CuAg3N4C4O4 (P-1)

CuAg3N4C4O4 was modelled from AgNCO (Cmcm) by replacing 25% of the Ag by Cu in an ordered pattern. Relaxed with rev-vdW-DF2 (Quantum ESPRESSO) in place of rev-vdW-DF2 (VASP), this cell has proportions that differ by 3%, so its geometry is uncertain.

The geometry is from rev-vdW-DF2 (VASP, 520 eV cutoff) under symmetry constraints. Single-point runs followed with the hybrid HSE06+D3(BJ) (VASP) and TM (VASP).

Computing times, on virtual CPUs of a shared Intel Xeon server
Method | k-points | One run
rev-vdW-DF2 (VASP) | 5×4×4 | 3.3 min on 8 CPUs
TM (VASP) | 5×4×4 | 5.3 min on 6 CPUs
HSE06+D3(BJ) (VASP) | 3×3×3 | 6.8 min on 16 CPUs
One run is the wall time to compute the 16-atom cell from scratch, at fixed geometry with those k-points, plus any analysis of its bands, orbitals and charges, which differs between methods.

The formation energy's elemental references include diamond-cubic C. Optical values are for the mean permittivity over polarisations, from direct transitions, broadened by 0.1 eV or more, and lack excitons, local fields and phonons. They have a k-mesh of their own (8×6×6), which can leave them a few per cent off. For HSE06+D3(BJ) they come from the transitions of rev-vdW-DF2, all moved by the difference between the direct gaps, which can jump by a few tenths of an eV where that gap changes its k-point or its bands. The onset of absorption is not the band gap. In tests on known crystals, it was typically 23% too low in PBEsol and 8% too low in r2SCAN, but 9% too high with the hybrid HSE06. In tests on transparent crystals, the index at 589 nm was typically 11% too high in PBEsol and 6% too high in r2SCAN, and 3 or 4% off with the hybrid HSE06. In tests on known crystals, the index and extinction at 193 nm were typically 0.1 off, and at times 0.6. A method whose gap is too narrow can find absorption in a crystal that is really transparent at that wavelength. TM is Tao and Mo's meta-GGA, which comes from an expansion of the density matrix. TM typically makes a semiconductor's gap 1.0 eV too narrow.

The crystal is triclinic (P-1). Its primitive cell in extended XYZ format, in Å:
16
Lattice="2.0234 -5.3166 -0.0048 4.074 0.0147 5.6144 -4.034 0.0098 5.5861" pbc="T T T"
C 2.04 -3.81 1.131
C 2.036 -3.695 6.99
C 0.024 -1.482 10.065
C 0.028 -1.597 4.206
N -1.965 -2.627 6.903
N 2.02 -2.51 7.035
N 4.028 -2.665 4.293
N 0.044 -2.782 4.161
O -1.933 -1.402 7.089
O 2.003 -1.266 7.082
O 3.997 -3.89 4.107
O 0.06 -4.027 4.113
Cu 0 0 0
Ag 0.02 0.012 5.6
Ag 0.012 -0.047 2.7
Ag 2.052 -5.245 8.496

Property | rev-vdW-DF2 | HSE06+D3(BJ) | TM
Band gap (eV) | 1.95 | 3.33 | 2.05
Formation energy (eV/atom) | 0.310 | n/a | n/a
Volume per atom (Å³) | 15.09 | n/a | n/a
Onset of strong absorption (10 per μm), in eV | 2.75 | 3.95 | n/a
Reflectance at 589 nm (%) | 19.4 | 13.3 | n/a
Refractive index at 589 nm | 2.58 | 2.15 | n/a
Extinction coefficient at 193 nm | 1.17 | 1.65 | n/a

In rev-vdW-DF2 it is unstable against its elements.